Relaxed structures: La2GeI2

In a sheet of La2GeI2, one I atom in 14 was replaced by Se or Br. All runs used one cell of 35 atoms, in which the atoms and the in-plane lattice relaxed.

A sheet of La2GeI2, relaxed in r2SCAN:
35
Lattice="-9.0068 -7.8001 0 11.2585 -3.9001 0 0 0 20.5424" pbc="T T F"
I 0 -10.4 6.531
I -6.755 -6.5 6.531
I -2.252 -6.5 6.531
I 2.252 -6.5 6.531
I 6.755 -6.5 6.531
I 0 -2.6 6.531
I 4.503 -2.6 6.531
La -2.252 -9.1 8.592
La 2.252 -9.1 8.592
La -4.503 -5.2 8.592
La 0 -5.2 8.592
La 4.503 -5.2 8.592
La 9.007 -5.2 8.592
La 2.252 -1.3 8.592
Ge -4.503 -7.8 10.271
Ge 0 -7.8 10.271
Ge 4.503 -7.8 10.271
Ge -2.252 -3.9 10.271
Ge 2.252 -3.9 10.271
Ge 6.755 -3.9 10.271
Ge 0 0 10.271
La 0 -10.4 11.95
La -6.755 -6.5 11.95
La -2.252 -6.5 11.95
La 2.252 -6.5 11.95
La 6.755 -6.5 11.95
La 0 -2.6 11.95
La 4.503 -2.6 11.95
I -2.252 -9.1 14.012
I 2.252 -9.1 14.012
I -4.503 -5.2 14.012
I 0 -5.2 14.012
I 4.503 -5.2 14.012
I 9.007 -5.2 14.012
I 2.252 -1.3 14.012

A sheet of La2GeI2, relaxed in PBEsol:
35
Lattice="-8.8522 -7.6663 0 11.0653 -3.8331 0 0 0 20.5424" pbc="T T F"
I 0 -10.222 6.576
I -6.639 -6.389 6.576
I -2.213 -6.389 6.576
I 2.213 -6.389 6.576
I 6.639 -6.389 6.576
I 0 -2.555 6.576
I 4.426 -2.555 6.576
La -2.213 -8.944 8.598
La 2.213 -8.944 8.598
La -4.426 -5.111 8.598
La 0 -5.111 8.598
La 4.426 -5.111 8.598
La 8.852 -5.111 8.598
La 2.213 -1.278 8.598
Ge -4.426 -7.666 10.271
Ge 0 -7.666 10.271
Ge 4.426 -7.666 10.271
Ge -2.213 -3.833 10.271
Ge 2.213 -3.833 10.271
Ge 6.639 -3.833 10.271
Ge 0 0 10.271
La 0 -10.222 11.944
La -6.639 -6.389 11.944
La -2.213 -6.389 11.944
La 2.213 -6.389 11.944
La 6.639 -6.389 11.944
La 0 -2.555 11.944
La 4.426 -2.555 11.944
I -2.213 -8.944 13.967
I 2.213 -8.944 13.967
I -4.426 -5.111 13.967
I 0 -5.111 13.967
I 4.426 -5.111 13.967
I 8.852 -5.111 13.967
I 2.213 -1.278 13.967

A sheet of La2GeI2, relaxed in r2SCAN+D3(BJ)+SOC:
35
Lattice="-8.9529 -7.7534 0 11.1911 -3.8767 0 0 0 20.5424" pbc="T T F"
I 0 -10.338 6.525
I -6.715 -6.461 6.525
I -2.238 -6.461 6.525
I 2.238 -6.461 6.525
I 6.715 -6.461 6.525
I 0 -2.584 6.525
I 4.476 -2.584 6.525
La -2.238 -9.046 8.592
La 2.238 -9.046 8.592
La -4.476 -5.169 8.592
La 0 -5.169 8.592
La 4.476 -5.169 8.592
La 8.953 -5.169 8.592
La 2.238 -1.292 8.592
Ge -4.476 -7.753 10.271
Ge 0 -7.753 10.271
Ge 4.476 -7.753 10.271
Ge -2.238 -3.877 10.271
Ge 2.238 -3.877 10.271
Ge 6.715 -3.877 10.271
Ge 0 0 10.271
La 0 -10.338 11.95
La -6.715 -6.461 11.95
La -2.238 -6.461 11.95
La 2.238 -6.461 11.95
La 6.715 -6.461 11.95
La 0 -2.584 11.95
La 4.476 -2.584 11.95
I -2.238 -9.046 14.017
I 2.238 -9.046 14.017
I -4.476 -5.169 14.017
I 0 -5.169 14.017
I 4.476 -5.169 14.017
I 8.953 -5.169 14.017
I 2.238 -1.292 14.017

Se substituting for I in a sheet of La2GeI2, 1 in 14, relaxed in r2SCAN:
35
Lattice="-8.9814 -7.7781 0 11.2268 -3.8891 0 0 0 20.5424" pbc="T T F"
I 0.001 -10.349 6.497
I -6.741 -6.464 6.5
I -2.265 -6.491 6.497
I 2.263 -6.486 6.5
I 6.724 -6.495 6.5
I 4.509 -2.605 6.497
Se 0 -2.593 7.032
La 9.055 -5.227 8.482
La -0.001 -5.101 8.482
La 2.172 -1.339 8.482
La -2.245 -9.074 8.554
La 2.241 -9.064 8.563
La -4.497 -5.194 8.563
La 4.502 -5.187 8.563
Ge 2.244 -11.632 10.29
Ge -4.491 -7.785 10.265
Ge -0.006 -7.775 10.265
Ge 4.491 -7.778 10.262
Ge -2.276 -3.908 10.29
Ge 2.277 -3.906 10.29
Ge 6.742 -3.886 10.265
La 0 -2.593 11.945
La 0.004 -10.364 11.96
La -6.742 -6.488 11.958
La -2.254 -6.482 11.96
La 2.243 -6.473 11.958
La 6.745 -6.484 11.958
La 4.495 -2.6 11.96
I -2.245 -9.074 14.029
I 2.251 -9.065 14.027
I -4.502 -5.185 14.027
I -0.007 -5.179 14.014
I 4.496 -5.195 14.027
I 8.99 -5.183 14.014
I 2.243 -1.306 14.014

Se substituting for I in a sheet of La2GeI2, 1 in 14, relaxed in PBEsol:
35
Lattice="-8.824 -7.6418 0 11.0299 -3.8209 0 0 0 20.5424" pbc="T T F"
I -0.001 -10.162 6.539
I -2.229 -6.382 6.539
I 2.225 -6.377 6.541
I 6.601 -6.381 6.541
I -6.62 -6.347 6.541
I 4.435 -2.56 6.539
Se 0 -2.547 7.06
La 8.884 -5.129 8.496
La 0 -5.025 8.496
La 2.146 -1.308 8.496
La -2.206 -8.915 8.563
La 2.203 -8.906 8.568
La -4.419 -5.102 8.568
La 4.422 -5.096 8.568
Ge 2.204 -11.428 10.287
Ge -4.415 -7.648 10.267
Ge -0.004 -7.636 10.267
Ge 4.412 -7.642 10.261
Ge -2.235 -3.84 10.287
Ge 2.237 -3.837 10.287
Ge 6.625 -3.82 10.267
La 0 -2.547 11.937
La 0.006 -10.178 11.954
La -6.625 -6.375 11.954
La -2.219 -6.369 11.954
La 2.204 -6.359 11.954
La 6.627 -6.371 11.954
La 4.419 -2.558 11.954
I -2.206 -8.915 13.987
I 2.213 -8.904 13.987
I -4.425 -5.094 13.987
I -0.01 -5.088 13.969
I 4.418 -5.106 13.987
I 8.835 -5.089 13.969
I 2.206 -1.286 13.969

Br substituting for I in a sheet of La2GeI2, 1 in 14, relaxed in r2SCAN:
35
Lattice="-8.9945 -7.7895 0 11.2431 -3.8947 0 0 0 20.5424" pbc="T T F"
I 0.008 -10.4 6.515
I -6.755 -6.504 6.518
I -2.241 -6.477 6.515
I 2.242 -6.477 6.518
I 6.761 -6.493 6.518
I 4.481 -2.596 6.515
Br 0 -2.596 6.846
La -2.249 -9.088 8.575
La 2.247 -9.083 8.583
La -4.5 -5.197 8.583
La 0 -5.166 8.581
La 4.502 -5.194 8.583
La 9.018 -5.206 8.581
La 2.226 -1.312 8.581
Ge 2.249 -11.68 10.271
Ge -4.501 -7.794 10.256
Ge -0.002 -7.784 10.256
Ge 4.497 -7.789 10.258
Ge -2.252 -3.897 10.271
Ge 2.252 -3.897 10.271
Ge 6.752 -3.895 10.256
La -0.001 -10.381 11.939
La -6.744 -6.493 11.942
La -2.252 -6.495 11.939
La 2.246 -6.492 11.942
La 6.746 -6.489 11.942
La 4.502 -2.598 11.939
La 0 -2.596 11.955
I -2.249 -9.088 14.008
I 2.25 -9.088 14.006
I -4.498 -5.192 14.006
I -0.003 -5.198 14.007
I 4.496 -5.194 14.006
I 8.992 -5.188 14.007
I 2.254 -1.299 14.007

Br substituting for I in a sheet of La2GeI2, 1 in 14, relaxed in PBEsol:
35
Lattice="-8.8428 -7.6581 0 11.0535 -3.829 0 0 0 20.5424" pbc="T T F"
I 0.006 -10.22 6.561
I -6.638 -6.39 6.564
I -2.206 -6.372 6.561
I 2.206 -6.373 6.564
I 6.642 -6.382 6.564
I 4.41 -2.553 6.561
Br 0 -2.553 6.879
La -2.211 -8.934 8.582
La 2.209 -8.93 8.589
La -4.424 -5.108 8.589
La -0.001 -5.079 8.585
La 4.425 -5.106 8.589
La 8.866 -5.118 8.585
La 2.188 -1.29 8.585
Ge 2.211 -11.483 10.27
Ge -4.426 -7.664 10.257
Ge -0.002 -7.651 10.257
Ge 4.421 -7.658 10.26
Ge -2.214 -3.831 10.27
Ge 2.214 -3.831 10.27
Ge 6.639 -3.83 10.257
La 0 -10.205 11.933
La -6.63 -6.384 11.937
La -2.216 -6.385 11.933
La 2.208 -6.382 11.937
La 6.633 -6.379 11.937
La 0 -2.553 11.948
La 4.427 -2.555 11.933
I -2.211 -8.934 13.963
I 2.213 -8.935 13.962
I -4.422 -5.104 13.962
I -0.005 -5.11 13.962
I 4.42 -5.107 13.962
I 8.841 -5.099 13.962
I 2.217 -1.278 13.962

Br substituting for I in a sheet of La2GeI2, 1 in 14, relaxed in r2SCAN+D3(BJ)+SOC:
35
Lattice="-8.9419 -7.744 0 11.1774 -3.872 0 0 0 20.5424" pbc="T T F"
I 0.008 -10.339 6.51
I -6.715 -6.466 6.512
I 6.721 -6.455 6.512
I -2.227 -6.439 6.51
I 2.229 -6.44 6.512
I 4.455 -2.581 6.51
Br 0 -2.581 6.837
La -2.235 -9.035 8.574
La 2.234 -9.03 8.582
La -4.474 -5.166 8.582
La 4.476 -5.163 8.582
La 8.965 -5.175 8.58
La 0 -5.137 8.58
La 2.213 -1.304 8.58
Ge 2.235 -11.612 10.271
Ge -4.474 -7.749 10.256
Ge -0.003 -7.739 10.256
Ge 4.471 -7.744 10.259
Ge -2.239 -3.874 10.271
Ge 2.239 -3.874 10.271
Ge 6.712 -3.872 10.256
La -0.001 -10.32 11.94
La -6.704 -6.455 11.943
La -2.239 -6.457 11.94
La 2.233 -6.454 11.943
La 6.707 -6.451 11.943
La 4.476 -2.583 11.94
La 0 -2.581 11.955
I -2.235 -9.035 14.014
I 2.237 -9.035 14.012
I -4.472 -5.161 14.012
I -0.004 -5.167 14.013
I 4.47 -5.164 14.012
I 8.94 -5.157 14.013
I 2.241 -1.292 14.013
